Computed properties of ZnHgSi2O6 (R3)

ZnHgSi2O6 was derived from ZnPbO3 (R3c) by replacing 50% of the Zn by Hg in an ordered pattern, then replacing Pb by Si.

How was it computed?
We optimised the atoms and lattice with plane-wave r2SCAN in our DFT code, keeping the symmetry. We then ran G0W0@r2SCAN (VASP) on the result. For comparison we relaxed it with PBEsol (our DFT code).

Computing times, on virtual CPUs of a shared AMD EPYC server
Method | k-points | One run
r2SCAN (our DFT code) | 6×6×6 | 36 s on 1 CPU
PBEsol (our DFT code) | 6×6×6 | 22 s on 1 CPU
mBJ (VASP) | 6×6×6 | not given
mTASK (VASP) | 6×6×6 | not given
HSE06 (VASP) | 3×3×3 | not given
HSE12+SOC (our DFT code) | 3×3×3 | 2.9 min on 1 CPU
G0W0@r2SCAN (VASP) | 4×4×4 | not given
QSGW (VASP) | 2×2×2 | not given
One run is the wall time to compute the 10-atom cell from scratch, at fixed geometry with those k-points, plus any analysis of its bands, orbitals and charges, which differs between methods. Semilocal runs correct the energies, forces and stresses of HSE12+SOC (our DFT code) for a coarse k-mesh, and a single run's time leaves them out.

The G0W0@r2SCAN gap is rough, as its basis and k-mesh aren't fully converged. Spin-orbit coupling is left out of the properties listed below, though the crystal holds Hg.

Where are the atoms?
The crystal is trigonal (R3). Its primitive cell in extended XYZ format, in Å:
10
Lattice="2.4947 1.4403 4.1776 -2.4947 1.4403 4.1776 0 -2.8806 4.1776" pbc="T T T"
O -0.316 -1.425 5.084
O -1.076 0.987 5.084
O 1.393 0.439 5.084
O -1.483 -0.306 7.193
O 1.007 -1.132 7.193
O 0.477 1.438 7.193
Hg 0 0 9.317
Zn 0 0 3.213
Si 0 0 12.443
Si 0 0 6.173

What is known of its stability?
At 0 K, r2SCAN finds no imaginary vibration at the zone centre.

What does the calculation predict?
Band gap (eV): r2SCAN gives 2.55, G0W0@r2SCAN gives 3.88, PBEsol gives 1.97
Formation energy (eV/atom): r2SCAN gives −1.891, PBEsol gives −1.815
Volume per atom (Å³): r2SCAN gives 9.01, PBEsol gives 9.03
Mean static permittivity: PBEsol gives 29.6
Bulk modulus (GPa): PBEsol gives 236

In r2SCAN the gap is direct; the valence edge is mainly O p; the conduction edge is mainly Hg s and O s. QSGW tends to overestimate gaps. The self-consistent QSGW in the program VASP gives a band gap of 4.74 eV.